Computed properties of NbVI6 (P-31m)

The starting structure is a calculated one, made by putting other elements into a structure from the Materials Project or the Crystallography Open Database and relaxing it with the learned potential PET-OMat.

How was it computed?
The geometry is from r2SCAN+D3(BJ) (VASP, 500 eV cutoff) under symmetry constraints. Single-point runs followed with the hybrid HSE06+D3(BJ) (VASP) and mBEEF (VASP). Values from rev-vdW-DF2 (VASP) follow a separate relaxation.

Computing times, on virtual CPUs of a shared Intel Xeon server
Method | k-points | One run
r2SCAN+D3(BJ) (VASP) | 7×7×6 | not given
r2SCAN+D3(BJ) (GPAW) | 7×7×6 | 7.8 min on 8 CPUs
rev-vdW-DF2 (VASP) | 7×7×6 | not given
mBEEF (VASP) | 7×7×6 | not given
r2SCAN (VASP) | 7×7×6 | not given
HSE06+D3(BJ) (VASP) | 4×4×4 | not given
PBEsol+DMFT (w2dynamics) | 6×6×6 | not given
One run is the wall time to compute the 8-atom cell from scratch, at fixed geometry with those k-points, plus any analysis of its bands, orbitals and charges, which differs between methods. DMFT's k-points and times are for primitive cells, which can have fewer atoms, and one run covers its bands and all the iterations of its loop.

Spin-orbit coupling is left out of the properties listed below, though the crystal holds I. The formation energy's elemental references include the I2 molecule. mBEEF is a meta-GGA that was fitted to molecules, solids and adsorption together. mBEEF typically makes a semiconductor's gap 0.5 eV too narrow. The density of states is a broadened average over interpolated bands, and can be 20% or more from the value at the Fermi level itself. The spins were started parallel, and another order may lie lower.

Where are the atoms?
data_NbVI6
_symmetry_space_group_name_H-M 'P-31m'
_symmetry_Int_Tables_number 162
_cell_length_a 7.147
_cell_length_b 7.147
_cell_length_c 6.519
_cell_angle_alpha 90
_cell_angle_beta 90
_cell_angle_gamma 120
loop_
_atom_site_label
_atom_site_fract_x
_atom_site_fract_y
_atom_site_fract_z
V1 0 0 0.5
Nb1 0 0 0
I1 0 0.3194 0.2483

What does the calculation predict?
Property | r2SCAN+D3(BJ) | HSE06+D3(BJ) | rev-vdW-DF2 | mBEEF
Band gap (eV) | 0.08 | 0.88 | 0.00 | 0.20
Formation energy (eV/atom) | −0.938 | n/a | −0.811 | n/a
Spin moment per atom (μB) | 0.25 | 0.25 | 0.28 | 0.25
Volume per atom (Å³) | 36.04 | n/a | 34.66 | n/a
Density of states at E_F (states/eV per atom) | n/a | n/a | 0.89 | n/a

The r2SCAN+D3(BJ) gap is so narrow that the bands may be crossed or inverted. OFR2 in the program VASP has no result, as it failed a test of convergence. Dynamical mean-field theory (PBEsol+DMFT in w2dynamics; U = 3.1 eV and J = 0.48 eV on Nb d; U = 5.8 eV and J = 0.64 eV on V d; a static U of 3 eV on I p) describes the paramagnet at 600 K. Such results depend on U and J, and some true Mott insulators stay metals. The paramagnet is a metal whose carriers scatter off the localised d electrons of V, so no mass enhancement is given. It has unscreened d moments of up to 2.9 μB.